Relaxed structures: AgAl3

Films of AgAl3 with (100) faces were cut to different thicknesses. Each has the bulk's composition, and bare surfaces. Indices refer to the conventional cell of the ordered crystal (C2/m). On the cubic axes of the simpler crystal in which Al and Ag aren't told apart, (100) is of the type {111}. The in-plane lattice was held at the bulk's, and all atoms relaxed.

AgAl3 (C2/m), relaxed in PBE (Quantum ESPRESSO):
{"group": "C2/m", "cell": {"a": 10.2, "b": 5.869, "c": 4.828, "beta": 110.3}, "sites": [["Ag", "4i", 0.1309, 0.5, 0.7521], ["Al", "4i", 0.1238, 0, 0.7537], ["Al", "8j", 0.1228, 0.2482, 0.2529]]}

The (100) surface of AgAl3 (C2/m), 4.8 Å film, relaxed in PBE (Quantum ESPRESSO):
8
Lattice="5.8711 0 0 0 4.8282 0 0 0 15.5054" pbc="T T F"
Al 2.936 4.598 6.545
Ag 0 4.695 6.456
Al 1.493 2.222 6.565
Al 4.378 2.222 6.565
Al 1.493 3.918 8.941
Al 4.378 3.918 8.941
Ag 0 1.445 9.05
Al 2.936 1.541 8.96

The (100) surface of AgAl3 (C2/m), 9.6 Å film, relaxed in PBE (Quantum ESPRESSO):
16
Lattice="5.8711 0 0 0 4.8282 0 0 0 20.2867" pbc="T T F"
Ag 0 4.639 6.53
Al 2.936 4.579 6.634
Al 1.468 2.168 6.656
Al 4.403 2.168 6.656
Al 2.936 1.401 8.951
Al 1.454 3.796 8.963
Al 4.417 3.796 8.963
Ag 0 1.333 9.068
Ag 2.936 3.048 11.218
Al 1.482 0.586 11.324
Al 4.389 0.586 11.324
Al 0 2.981 11.336
Al 1.468 2.213 13.631
Al 4.403 2.213 13.631
Al 0 4.631 13.653
Ag 2.936 4.57 13.757

The (100) surface of AgAl3 (C2/m), 14.3 Å film, relaxed in PBE (Quantum ESPRESSO):
24
Lattice="5.8711 0 0 0 4.8282 0 0 0 25.0679" pbc="T T F"
Ag 0 4.613 6.539
Al 1.473 2.15 6.694
Al 4.398 2.15 6.694
Al 2.936 4.544 6.675
Al 2.936 1.377 9.005
Al 1.461 3.77 9.003
Al 4.41 3.77 9.003
Ag 0 1.32 9.076
Ag 2.936 2.966 11.296
Al 1.459 0.512 11.376
Al 4.412 0.512 11.376
Al 0 2.925 11.38
Al 1.459 2.111 13.692
Al 4.412 2.111 13.692
Al 0 4.527 13.688
Ag 2.936 4.486 13.772
Ag 0 1.303 15.992
Al 2.936 1.246 16.063
Al 1.461 3.681 16.065
Al 4.41 3.681 16.065
Al 1.473 0.473 18.374
Al 4.398 0.473 18.374
Al 2.936 2.907 18.393
Ag 0 2.838 18.529
